Relaxed structures: ZrV4W

One point defect at a time was put into ZrV4W: W vacancy; V-on-W antisite; Zr-on-W antisite. The perfect cell has 24 atoms. Its lattice was held, and the atoms relaxed.

ZrV4W (F-43m), relaxed in PBEsol (VASP):
{"group": "F-43m", "cell": {"a": 7.087}, "sites": [["V", "16e", 0.125, 0.125, 0.375], ["W", "4d", 0.25, 0.25, 0.75], ["Zr", "4a", 0, 0, 0]]}

A neutral W vacancy in ZrV4W (F-43m), 24-atom cell, relaxed in r2SCAN (VASP):
{"group": "P-43m", "cell": {"a": 7.147}, "sites": [["V", "4e", 0.3775, 0.3775, 0.6225], ["V", "12i", 0.1343, 0.1343, 0.611], ["W", "3c", 0, 0.5, 0.5], ["Zr", "4e", 0.2434, 0.2434, 0.2434]]}

A neutral W vacancy in ZrV4W (F-43m), 24-atom cell, relaxed in PBEsol (VASP):
{"group": "P-43m", "cell": {"a": 7.087}, "sites": [["V", "4e", 0.3768, 0.3768, 0.6232], ["V", "12i", 0.1323, 0.1323, 0.6142], ["W", "3c", 0, 0.5, 0.5], ["Zr", "4e", 0.2457, 0.2457, 0.2457]]}

A neutral V-on-W antisite in ZrV4W (F-43m), 24-atom cell, relaxed in r2SCAN (VASP):
{"group": "P-43m", "cell": {"a": 7.147}, "sites": [["V", "1a", 0, 0, 0], ["V", "4e", 0.3755, 0.3755, 0.6245], ["V", "12i", 0.125, 0.125, 0.6244], ["W", "3c", 0, 0.5, 0.5], ["Zr", "4e", 0.2493, 0.2493, 0.2493]]}

A neutral V-on-W antisite in ZrV4W (F-43m), 24-atom cell, relaxed in PBEsol (VASP):
{"group": "P-43m", "cell": {"a": 7.087}, "sites": [["V", "1a", 0, 0, 0], ["V", "4e", 0.3752, 0.3752, 0.6248], ["V", "12i", 0.1251, 0.1251, 0.6248], ["W", "3c", 0, 0.5, 0.5], ["Zr", "4e", 0.2493, 0.2493, 0.2493]]}

A neutral Zr-on-W antisite in ZrV4W (F-43m), 24-atom cell, relaxed in r2SCAN (VASP):
{"group": "P-43m", "cell": {"a": 7.147}, "sites": [["V", "4e", 0.3761, 0.3761, 0.6239], ["V", "12i", 0.1285, 0.1285, 0.6186], ["W", "3c", 0, 0.5, 0.5], ["Zr", "1a", 0, 0, 0], ["Zr", "4e", 0.2516, 0.2516, 0.2516]]}

A neutral Zr-on-W antisite in ZrV4W (F-43m), 24-atom cell, relaxed in PBEsol (VASP):
{"group": "P-43m", "cell": {"a": 7.087}, "sites": [["V", "4e", 0.3757, 0.3757, 0.6243], ["V", "12i", 0.1281, 0.1281, 0.6193], ["W", "3c", 0, 0.5, 0.5], ["Zr", "1a", 0, 0, 0], ["Zr", "4e", 0.2518, 0.2518, 0.2518]]}
